Relaxed structures: VW

Films of VW with (010) faces were cut to different thicknesses. Each has the bulk's composition, and bare surfaces. Indices refer to the conventional cell of the ordered crystal (Cmmm). On the cubic axes of the simpler crystal in which V and W aren't told apart, (010) is of the type {110}. The in-plane lattice was held at the bulk's, and all atoms relaxed.

The (010) surface of VW (Cmmm), 4.4 Å film, relaxed in PBEsol (GPAW):
4
Lattice="4.2641 0 0 0 3.0692 0 0 0 15.2034" pbc="T T F"
W 2.132 0 6.558
V 0 1.535 6.635
V 0 0 8.568
W 2.132 1.535 8.646

The (010) surface of VW (Cmmm), 6.6 Å film, relaxed in PBEsol (GPAW):
6
Lattice="4.2641 0 0 0 3.0692 0 0 0 17.4067" pbc="T T F"
W 2.132 0 6.524
V 0 1.535 6.604
V 0 0 8.703
W 2.132 1.535 8.703
V 0 1.535 10.803
W 2.132 0 10.883

The (010) surface of VW (Cmmm), 8.8 Å film, relaxed in PBEsol (GPAW):
8
Lattice="4.2641 0 0 0 3.0692 0 0 0 19.6101" pbc="T T F"
W 2.132 0 6.539
V 0 1.535 6.622
V 0 0 8.701
W 2.132 1.535 8.7
W 2.132 0 10.91
V 0 1.535 10.909
V 0 0 12.988
W 2.132 1.535 13.071

The (010) surface of VW (Cmmm), 11.0 Å film, relaxed in PBEsol (GPAW):
10
Lattice="4.2641 0 0 0 3.0692 0 0 0 21.8134" pbc="T T F"
W 2.132 0 6.539
V 0 1.535 6.62
V 0 0 8.709
W 2.132 1.535 8.703
W 2.132 0 10.907
V 0 1.535 10.907
V 0 0 13.105
W 2.132 1.535 13.11
V 0 1.535 15.194
W 2.132 0 15.275
